Relaxed structures: LaFeO3

In LaFeO3, every Fe atom was replaced by Sc, Ti or Ga. Each began in the structure of LaFeO3, and the atoms and the lattice relaxed within its symmetry.

LaScO3 (Pm-3m), unstable to distortion according to a learned potential, relaxed in PBEsol (Quantum ESPRESSO):
{"group": "Pm-3m", "cell": {"a": 4.019}, "sites": [["La", "1b", 0.5, 0.5, 0.5], ["O", "3d", 0, 0, 0.5], ["Sc", "1a", 0, 0, 0]]}

LaScO3 (Pm-3m), held on the lattice of LaFeO3, relaxed in PBEsol (Quantum ESPRESSO):
{"group": "Pm-3m", "cell": {"a": 3.804}, "sites": [["La", "1b", 0.5, 0.5, 0.5], ["O", "3d", 0, 0, 0.5], ["Sc", "1a", 0, 0, 0]]}
